Trigonal Pt4Cu5Al3 from first principles

This crystal was built from Ag4Cu5Al3 (P3m1; itself made from Cu3Al by substitution) by replacing Ag by Pt.

The geometry is from r2SCAN (our DFT code, 500 eV cutoff) under symmetry constraints. Single-point runs followed with the hybrid HISS+SOC (our DFT code). Values from the hybrid HSE06 (our DFT code) and the machine-learned potential MACE-MPA-0 follow a separate relaxation.

Computing times, on virtual CPUs of a shared AMD EPYC server
Method | k-points | One run
r2SCAN (our DFT code) | 9×9×3 | 91 s on 1 CPU
r2SCAN (VASP) | 9×9×3 | not given
r2SCAN+rVV10 (our DFT code) | 9×9×3 | 60 s on 1 CPU
HISS+SOC (our DFT code) | 9×9×3 | 5.4 min on 16 CPUs
HSE06 (our DFT code) | 9×9×3 | 96 s on 8 CPUs
MACE-MPA-0 | n/a | under 1 s on 1 CPU
One run is the wall time to compute the 12-atom cell from scratch, at fixed geometry with those k-points, plus any analysis of its bands, orbitals and charges, which differs between methods.

A machine-learned potential finds that this structure, once disturbed, distorts and gains at least 41 meV per atom. HSE06 tends to make a metal's bands too wide and its moments too large, so a GGA is often nearer to measurement. HISS+SOC tends to make a metal's bands too wide and its moments too large, so a GGA is often nearer to measurement. HISS is a doubly range-separated hybrid on PBE, with exact exchange only at middle range. The density of states is a broadened average over interpolated bands, and can be 20% or more from the value at the Fermi level itself.

Formation energy (eV/atom): r2SCAN gives −0.497, HSE06 gives −0.573, MACE-MPA-0 gives −0.483
Volume per atom (Å³): r2SCAN gives 13.47, HSE06 gives 13.61, MACE-MPA-0 gives 13.81
Density of states within 0.4 eV of E_F (states/eV per atom): r2SCAN gives 0.32, HSE06 gives 0.26, HISS+SOC gives 0.25

It has no band gap in r2SCAN. It has none in HISS+SOC or HSE06 either.

data_Pt4Cu5Al3
_symmetry_space_group_name_H-M 'P3m1'
_symmetry_Int_Tables_number 156
_cell_length_a 4.217
_cell_length_b 4.217
_cell_length_c 10.499
_cell_angle_alpha 90
_cell_angle_beta 90
_cell_angle_gamma 120
loop_
_atom_site_label
_atom_site_fract_x
_atom_site_fract_y
_atom_site_fract_z
Al1 0 0 0.0036
Al2 0.6667 0.3333 0.3432
Al3 0.3333 0.6667 0.6504
Cu1 0.3333 0.6667 0.1482
Cu2 0 0 0.2463
Cu3 0.6667 0.3333 0.6076
Cu4 0.6667 0.3333 0.8456
Cu5 0.3333 0.6667 0.903
Pt1 0.6667 0.3333 0.0915
Pt2 0 0 0.5074
Pt3 0.3333 0.6667 0.3876
Pt4 0 0 0.7654